PdCoSb4 (P21/c)

PdCoSb4 was built from PdNiSb4 (P21/c) by replacing Ni by Co.

The geometry is from r2SCAN (our DFT code, 500 eV cutoff) under symmetry constraints. Values from the hybrid HSE06 (our DFT code), PBEsol (VASP) and the machine-learned potential MACE-MPA-0 follow a separate relaxation.

Computing times, on virtual CPUs of a shared AMD EPYC server
Method | k-points | One run
r2SCAN (our DFT code) | 5×5×5 | 1.8 min on 1 CPU
r2SCAN (GPAW) | 5×5×5 | not given
PBEsol (VASP) | 5×5×5 | not given
r2SCAN+rVV10 (our DFT code) | 5×5×5 | 71 s on 1 CPU
HSE06 (our DFT code) | 5×5×5 | 73 s on 8 CPUs
MACE-MPA-0 | n/a | under 1 s on 1 CPU
PBEsol+DMFT (w2dynamics) | 6×6×6 | not given
One run is the wall time to compute the 12-atom cell from scratch, at fixed geometry with those k-points, plus any analysis of its bands, orbitals and charges, which differs between methods. DMFT's k-points and times are for primitive cells, which can have fewer atoms, and one run covers its bands and all the iterations of its loop.

The properties listed below are for a state with no moment on Co. HSE06 tends to make a metal's bands too wide and its moments too large, so a GGA is often nearer to measurement. The density of states is a broadened average over interpolated bands, and can be 20% or more from the value at the Fermi level itself.

The crystal is monoclinic (P21/c). Its primitive cell in extended XYZ format, in Å:
12
Lattice="6.3785 0 -0.1223 0 6.4019 0 -0.1775 0 6.3516" pbc="T T T"
Co 0 0 0
Co -0.089 3.201 3.176
Pd 3.1 0 3.115
Pd 3.189 3.201 -0.061
Sb 0.608 0.862 4.063
Sb 5.593 5.54 2.167
Sb 5.504 4.063 5.342
Sb 0.697 2.339 0.887
Sb 2.175 4.007 3.827
Sb 4.026 2.395 2.403
Sb 3.937 0.806 5.578
Sb 2.264 5.596 0.651

Method | Formation energy (eV/atom) | Volume per atom (Å³) | Bulk modulus (GPa) | Density of states within 0.4 eV of E_F (states/eV per atom)
r2SCAN | −0.166 | 21.60 | n/a | 0.45
HSE06 | −0.218 | 21.23 | n/a | 0.30
PBEsol | −0.255 | 20.98 | n/a | 0.50
MACE-MPA-0 | −0.228 | 21.77 | 88 | n/a

It has no band gap in r2SCAN, and the states at the Fermi level are mainly Sb p and Co d. It has none in HSE06 either. GAM in the program VASP disagrees on the formation energy, giving 0.066 eV/atom. Dynamical mean-field theory (PBEsol+DMFT in w2dynamics; U = 7.3 eV and J = 0.88 eV on Co d; U = 5.1 eV and J = 0.7 eV on Pd d; a static U of 2 eV on Sb p) describes the paramagnet at 600 K. Such results depend on U and J, and some true Mott insulators stay metals. The paramagnet is a Fermi liquid. It has a mass enhancement of 1.1 and no large unscreened d moment.

At 0 K, MACE-MPA-0 finds no imaginary vibration at the zone centre.